Relaxed structures: MgPbO3

The crystal structure of MgPbO3 at 5 GPa was changed from R3c to R-3 or Pnma. The composition was held, and the atoms and the lattice relaxed at 5 GPa within each structure's symmetry.

MgPbO3 (R-3), at 5 GPa, relaxed in r2SCAN (our DFT code):
{"group": "R-3", "cell": {"a": 5.382, "c": 14.093}, "sites": [["Mg", "6c", 0, 0, 0.3537], ["O", "18f", 0.011, 0.7089, 0.2523], ["Pb", "6c", 0, 0, 0.139]]}

MgPbO3 (R-3), at 5 GPa, relaxed in PBEsol (VASP):
{"group": "R-3", "cell": {"a": 5.389, "c": 14.07}, "sites": [["Mg", "6c", 0, 0, 0.354], ["O", "18f", 0.0114, 0.7099, 0.2527], ["Pb", "6c", 0, 0, 0.1388]]}

MgPbO3 (Pnma), at 5 GPa, relaxed in r2SCAN (our DFT code):
{"group": "Pnma", "cell": {"a": 5.478, "b": 7.961, "c": 5.405}, "sites": [["Mg", "4c", 0.0356, 0.75, 0.0118], ["O", "4c", 0.1116, 0.25, 0.6446], ["O", "8d", 0.1661, 0.077, 0.1608], ["Pb", "4b", 0, 0, 0.5]]}

MgPbO3 (Pnma), at 5 GPa, relaxed in PBEsol (VASP):
{"group": "Pnma", "cell": {"a": 5.489, "b": 7.94, "c": 5.42}, "sites": [["Mg", "4c", 0.0374, 0.75, 0.0117], ["O", "4c", 0.1123, 0.25, 0.6459], ["O", "8d", 0.1654, 0.0771, 0.1606], ["Pb", "4b", 0, 0, 0.5]]}
